Relaxed structures: HfTiO4

Films of HfTiO4 with (100) faces were cut to different thicknesses. Each has the bulk's composition, and bare surfaces. The in-plane lattice was held at the bulk's, and all atoms relaxed.

The (100) surface of HfTiO4 (P-421m), 4.7 Å film, relaxed in LDA (VASP):
12
Lattice="4.6658 0 0 0 6.112 0 0 0 17.1946" pbc="T T F"
O 3.909 0.665 6.502
O 3.768 3.883 6.596
Hf 4.492 2.27 7.487
Ti 4.403 5.335 7.47
O 1.037 3.865 8.149
O 1.055 0.714 8.225
O 3.37 2.247 9.046
O 3.387 5.398 8.97
Ti 2.07 0.777 9.725
Hf 2.159 3.842 9.707
O 1.435 2.229 10.599
O 1.576 5.447 10.693

The (100) surface of HfTiO4 (P-421m), 7.0 Å film, relaxed in LDA (VASP):
18
Lattice="4.6658 0 0 0 6.112 0 0 0 19.5275" pbc="T T F"
O 4.117 0.654 6.444
O 3.883 3.899 6.569
Hf 4.619 2.271 7.473
Ti 4.527 5.329 7.457
O 1.089 3.873 8.173
O 1.116 0.745 8.308
O 3.324 2.246 8.93
O 3.345 5.423 8.904
Ti 2.333 0.751 9.764
Hf 2.333 3.852 9.764
O 1.342 2.246 10.597
O 1.321 5.423 10.623
O 3.55 0.745 11.22
O 3.577 3.873 11.354
Hf 0.047 2.271 12.054
Ti 0.139 5.329 12.07
O 0.783 3.899 12.958
O 0.549 0.654 13.083

The (100) surface of HfTiO4 (P-421m), 9.3 Å film, relaxed in LDA (VASP):
24
Lattice="4.6658 0 0 0 6.112 0 0 0 21.8604" pbc="T T F"
O 4.079 0.64 6.422
O 3.802 3.887 6.55
Ti 4.449 5.311 7.443
Hf 4.533 2.269 7.45
O 1.022 3.857 8.159
O 1.044 0.744 8.311
O 3.269 2.222 8.908
O 3.28 5.424 8.866
Ti 2.173 0.73 9.748
Hf 2.261 3.841 9.735
O 1.396 2.232 10.647
O 1.352 5.415 10.638
O 3.685 0.697 11.222
O 3.729 3.88 11.213
Hf 4.594 2.271 12.125
Ti 4.506 5.382 12.112
O 0.947 0.688 12.994
O 0.937 3.89 12.952
O 3.377 5.368 13.549
O 3.355 2.255 13.701
Ti 2.116 0.801 14.418
Hf 2.201 3.843 14.41
O 1.469 2.225 15.31
O 1.746 5.472 15.438
